Relaxed structures: HfSTe

In HfSTe, a fraction x of the S atoms was replaced by Se. Every composition used one cell of 12 atoms with 4 of these sites, and the atoms and the lattice relaxed.

HfSTe (P2/m), relaxed in r2SCAN+D3(BJ) (VASP):
{"group": "P2/m", "cell": {"a": 6.516, "b": 3.762, "c": 6.545, "beta": 96.51}, "sites": [["Hf", "1a", 0, 0, 0], ["Hf", "1e", 0.5, 0.5, 0], ["S", "2m", 0.308, 0, 0.7962], ["Te", "2n", 0.1981, 0.5, 0.2885]]}

Hf4SeS3Te4 (Cm), relaxed in rev-vdW-DF2 (VASP):
{"group": "Cm", "cell": {"a": 13.055, "b": 7.49, "c": 8.827, "beta": 132.51}, "sites": [["Hf", "2a", 0.0006, 0.5, 0.0017], ["Hf", "2a", 0.0022, 0, 0.0012], ["Hf", "4b", 0.2512, 0.2475, 0.0048], ["S", "2a", 0.2412, 0, 0.7957], ["S", "2a", 0.2614, 0.5, 0.2092], ["S", "2a", 0.262, 0, 0.2124], ["Se", "2a", 0.227, 0.5, 0.7662], ["Te", "4b", 0.0507, 0.2486, 0.2923], ["Te", "4b", 0.451, 0.2496, 0.7096]]}

Hf2SeSTe2 (C2/m), relaxed in r2SCAN+D3(BJ) (VASP):
{"group": "C2/m", "cell": {"a": 13.166, "b": 7.61, "c": 8.946, "beta": 132.77}, "sites": [["Hf", "2a", 0, 0, 0], ["Hf", "2b", 0, 0.5, 0], ["Hf", "4f", 0.25, 0.25, 0.5], ["S", "4i", 0.2424, 0, 0.6831], ["Se", "4i", 0.228, 0.5, 0.686], ["Te", "8j", 0.0469, 0.2491, 0.8125]]}

Hf2SeSTe2 (C2/m), relaxed in rev-vdW-DF2 (VASP):
{"group": "C2/m", "cell": {"a": 13.101, "b": 7.526, "c": 8.95, "beta": 133.0}, "sites": [["Hf", "2a", 0, 0, 0], ["Hf", "2b", 0, 0.5, 0], ["Hf", "4f", 0.25, 0.25, 0.5], ["S", "4i", 0.239, 0, 0.6822], ["Se", "4i", 0.2239, 0.5, 0.6847], ["Te", "8j", 0.0508, 0.249, 0.8136]]}

Hf4Se3STe4 (Cm), relaxed in rev-vdW-DF2 (VASP):
{"group": "Cm", "cell": {"a": 13.102, "b": 7.574, "c": 9.037, "beta": 133.21}, "sites": [["Hf", "2a", 0.001, 0, 0.9998], ["Hf", "2a", 0.0024, 0.5, 0.0031], ["Hf", "4b", 0.251, 0.2527, 0.4977], ["S", "2a", 0.2636, 0.5, 0.3198], ["Se", "2a", 0.2245, 0.5, 0.6815], ["Se", "2a", 0.2251, 0, 0.6797], ["Se", "2a", 0.2784, 0, 0.3195], ["Te", "4b", 0.0521, 0.2504, 0.8178], ["Te", "4b", 0.4494, 0.2514, 0.1829]]}

HfSeTe (P2/m), relaxed in r2SCAN+D3(BJ) (VASP):
{"group": "P2/m", "cell": {"a": 6.589, "b": 3.846, "c": 6.661, "beta": 92.87}, "sites": [["Hf", "1a", 0, 0, 0], ["Hf", "1f", 0, 0.5, 0.5], ["Se", "2m", 0.2258, 0, 0.6786], ["Te", "2n", 0.2762, 0.5, 0.1799]]}

HfSeTe (P2/m), relaxed in rev-vdW-DF2 (VASP):
{"group": "P2/m", "cell": {"a": 6.552, "b": 3.81, "c": 6.629, "beta": 92.47}, "sites": [["Hf", "1a", 0, 0, 0], ["Hf", "1f", 0, 0.5, 0.5], ["Se", "2m", 0.233, 0, 0.6776], ["Te", "2n", 0.2828, 0.5, 0.1791]]}
